Crystal record: Nb5Zn (P-62m)

This crystal was modelled from Zr5Zn (P-62m) by replacing Zr by Nb.

How was it computed?
The DFT code relaxed the cell in PBEsol, with the DFT code's soft PAW datasets, plane waves to 420 eV, Gaussian smearing of 0.1 eV. A copy was also relaxed with the hybrid HSE06.

Computing times, on virtual CPUs of a shared AMD EPYC server
Method | k-points | One run
PBEsol | 9×9×8 | 24 s on 1 CPU
r2SCAN | 9×9×8 | 26 s on 1 CPU
HSE06 | 7×7×7 | 46 s on 4 CPUs
One run is the wall time to compute the 6-atom cell from scratch, at fixed geometry with those k-points, plus any analysis of its bands, orbitals and charges, which differs between methods.

A machine-learned potential finds that this structure, once disturbed, distorts and gains at least 135 meV per atom. The plasma energy is the unscreened one, from the bands' slopes on the Fermi surface, which was sampled on a fine grid of its own, and not on the k-mesh. It is not the plasmon's energy, which is shifted by transitions between bands. Among metals that have been measured, Drude fits to optical data mostly come within 10% of such values for simple and noble metals. They are up to about 40% lower for transition metals and their compounds, and lower still for strongly correlated ones. The mean over directions is a root mean square. The product ρλ of resistivity and mean free path follows from the Fermi surface alone, which was sampled on a fine grid of its own, and not on the k-mesh. It assumes one mean free path λ for all electrons, and gives neither ρ nor λ by itself. The smaller it is, the less resistivity a thin film's or wire's surfaces add. As a guide to real films it is rough: among metals that have been measured, fits to resistivity against thickness match it for some, and are larger for most, at times tenfold. The mean over directions is a harmonic one. HSE06 tends to make a metal's bands too wide and its moments too large, so a GGA is often nearer to measurement.

Where are the atoms?
The crystal is hexagonal (P-62m). Its primitive cell in fractional coordinates:
a, b, c = 4.99, 4.99, 4.811 Å; α, β, γ = 90°, 90°, 120°
Zn 0 0 0
Nb 0.3333 0.6667 0
Nb 0.6667 0.3333 0
Nb 0.3315 0 0.5
Nb 0.6685 0.6685 0.5
Nb 0 0.3315 0.5

What is known of its stability?
At 0 K, PBEsol finds it unstable, with imaginary vibration at the zone centre (down to 74i cm⁻¹). In PBEsol it is unstable against its elements.

What does the calculation predict?
Formation energy (eV/atom): PBEsol gives 0.223, HSE06 gives 0.230
Volume per atom (Å³): PBEsol gives 17.29, HSE06 gives 17.73
Drude plasma energy (mean over directions), in eV: PBEsol gives 4.25
Resistivity times mean free path, ρλ (mean over directions), in 10⁻¹⁶ Ω m²: PBEsol gives 8.9

It has no band gap in PBEsol, and the states at the Fermi level are mainly Nb d. It has none in HSE06 either.